Relaxed structures: RuRhAl2

The amount of Au in RuRhAl2 was varied, by putting it in place of one Rh atom in cells of 32 and 16 atoms. In each cell the atoms and the lattice relaxed.

RuRhAl2 (P4/mmm), relaxed in RPBE (VASP):
{"group": "P4/mmm", "cell": {"a": 4.261, "c": 3.026}, "sites": [["Al", "2f", 0, 0.5, 0], ["Rh", "1d", 0.5, 0.5, 0.5], ["Ru", "1b", 0, 0, 0.5]]}

Au substituting for Rh in RuRhAl2 (P4/mmm), 12.5% Au, relaxed in r2SCAN (VASP):
{"group": "I4/mmm", "cell": {"a": 8.413, "c": 12.034}, "sites": [["Al", "16n", 0, 0.2492, 0.3757], ["Al", "16n", 0, 0.2566, 0.1292], ["Au", "2a", 0, 0, 0], ["Rh", "2b", 0, 0, 0.5], ["Rh", "4c", 0, 0.5, 0], ["Rh", "4d", 0, 0.5, 0.25], ["Rh", "4e", 0, 0, 0.2499], ["Ru", "8f", 0.25, 0.25, 0.25], ["Ru", "8h", 0.2473, 0.2473, 0]]}

Au substituting for Rh in RuRhAl2 (P4/mmm), 12.5% Au, relaxed in PBEsol (GPAW):
{"group": "I4/mmm", "cell": {"a": 8.413, "c": 12.046}, "sites": [["Al", "16n", 0, 0.2491, 0.1243], ["Al", "16n", 0, 0.2564, 0.3709], ["Au", "2b", 0, 0, 0.5], ["Rh", "2a", 0, 0, 0], ["Rh", "4c", 0, 0.5, 0], ["Rh", "4d", 0, 0.5, 0.25], ["Rh", "4e", 0, 0, 0.25], ["Ru", "8f", 0.25, 0.25, 0.25], ["Ru", "8h", 0.2473, 0.2473, 0.5]]}

Au substituting for Rh in RuRhAl2 (P4/mmm), 12.5% Au, relaxed in RPBE (VASP):
{"group": "I4/mmm", "cell": {"a": 8.523, "c": 12.208}, "sites": [["Al", "16n", 0, 0.2491, 0.1243], ["Al", "16n", 0, 0.2566, 0.3707], ["Au", "2b", 0, 0, 0.5], ["Rh", "2a", 0, 0, 0], ["Rh", "4c", 0, 0.5, 0], ["Rh", "4d", 0, 0.5, 0.25], ["Rh", "4e", 0, 0, 0.2499], ["Ru", "8f", 0.25, 0.25, 0.25], ["Ru", "8h", 0.2473, 0.2473, 0.5]]}

Au substituting for Rh in RuRhAl2 (P4/mmm), 25% Au, relaxed in r2SCAN (VASP):
{"group": "I4/mmm", "cell": {"a": 8.402, "c": 6.088}, "sites": [["Al", "16n", 0, 0.2556, 0.2593], ["Au", "2a", 0, 0, 0], ["Rh", "2b", 0, 0, 0.5], ["Rh", "4c", 0, 0.5, 0], ["Ru", "8h", 0.2468, 0.2468, 0]]}

Au substituting for Rh in RuRhAl2 (P4/mmm), 25% Au, relaxed in PBEsol (GPAW):
{"group": "I4/mmm", "cell": {"a": 8.403, "c": 6.093}, "sites": [["Al", "16n", 0, 0.2556, 0.2409], ["Au", "2b", 0, 0, 0.5], ["Rh", "2a", 0, 0, 0], ["Rh", "4c", 0, 0.5, 0], ["Ru", "8h", 0.2468, 0.2468, 0.5]]}

Au substituting for Rh in RuRhAl2 (P4/mmm), 25% Au, relaxed in RPBE (VASP):
{"group": "I4/mmm", "cell": {"a": 8.513, "c": 6.175}, "sites": [["Al", "16n", 0, 0.2559, 0.2594], ["Au", "2a", 0, 0, 0], ["Rh", "2b", 0, 0, 0.5], ["Rh", "4c", 0, 0.5, 0], ["Ru", "8h", 0.2468, 0.2468, 0]]}

Au substituting for Rh in RuRhAl2 (P4/mmm), 25% Au, relaxed in PBE (CP2K):
{"group": "I4/mmm", "cell": {"a": 8.475, "c": 6.138}, "sites": [["Al", "16n", 0, 0.2555, 0.2587], ["Au", "2a", 0, 0, 0], ["Rh", "2b", 0, 0, 0.5], ["Rh", "4c", 0, 0.5, 0], ["Ru", "8h", 0.2469, 0.2469, 0]]}
